Monoclinic Cd2Zn4STe4Se from first principles

Cd2Zn4STe4Se was modelled from Cd2Zn4STe5 (Cm; itself made from ZnTe by substitution) by replacing 20% of the Te by Se in an ordered pattern.

HSE06: hybrid DFT (VASP), gave the structure
G0W0@r2SCAN: many-body GW (VASP), at the HSE06 geometry

Computing times, on virtual CPUs of a shared Intel Xeon server
Method | k-points | One run
HSE06 (VASP) | 3×2×3 | 7 min on 12 CPUs
r2SCAN (VASP) | 6×4×6 | 3.8 min on 16 CPUs
revPBE0 (VASP) | 3×2×3 | 3.3 min on 16 CPUs
G0W0@r2SCAN (VASP) | 2×2×2 | 16 min on 16 CPUs
One run is the wall time to compute the 12-atom cell from scratch, at fixed geometry with those k-points, plus any analysis of its bands, orbitals and charges, which differs between methods. Semilocal runs correct the energies, forces and stresses of HSE06 (VASP) for a coarse k-mesh, and a single run's time leaves them out.

The G0W0@r2SCAN gap is rough, as its basis and k-mesh aren't fully converged. Spin-orbit coupling is left out of the properties listed below, though the crystal holds Te. The formation energy's elemental references include the S8 molecule. The HSE06 k-mesh is coarse, which can put its gap about 0.1 eV off.

Property | HSE06 | G0W0@r2SCAN
Band gap (eV) | 1.45 | 1.57
Formation energy (eV/atom) | −0.648 | n/a
Volume per atom (Å³) | 28.34 | n/a

In HSE06 the gap is direct; the valence edge is mainly Te p. Local-orbital PBEsol in the program GPAW disagrees on the band gap, giving 0.46 eV. PBEsol in the program VASP disagrees on the band gap, giving 0.49 eV.

At 0 K, the machine-learned potential PET-OMat-S finds no imaginary vibration in a supercell of 24 atoms. Its HSE06 energy of mixing from Cd2Zn4STe5 and Cd2Zn4SSe5 in the Cm structure is +14 meV/atom.

data_Cd2Zn4STe4Se
_symmetry_space_group_name_H-M 'Cm'
_symmetry_Int_Tables_number 8
_cell_length_a 22.41
_cell_length_b 4.312
_cell_length_c 7.463
_cell_angle_alpha 90
_cell_angle_beta 109.42
_cell_angle_gamma 90
loop_
_atom_site_label
_atom_site_fract_x
_atom_site_fract_y
_atom_site_fract_z
S1 0.6344 0 0.6328
Zn1 0.747 0 0.7326
Zn2 0.4082 0 0.7401
Zn3 0.2562 0 0.2728
Zn4 0.9122 0 0.2455
Cd1 0.0905 0 0.7368
Cd2 0.5843 0 0.272
Se1 0.2891 0 0.627
Te1 0.9545 0 0.6205
Te2 0.1324 0 0.1332
Te3 0.7888 0 0.1185
Te4 0.4524 0 0.1183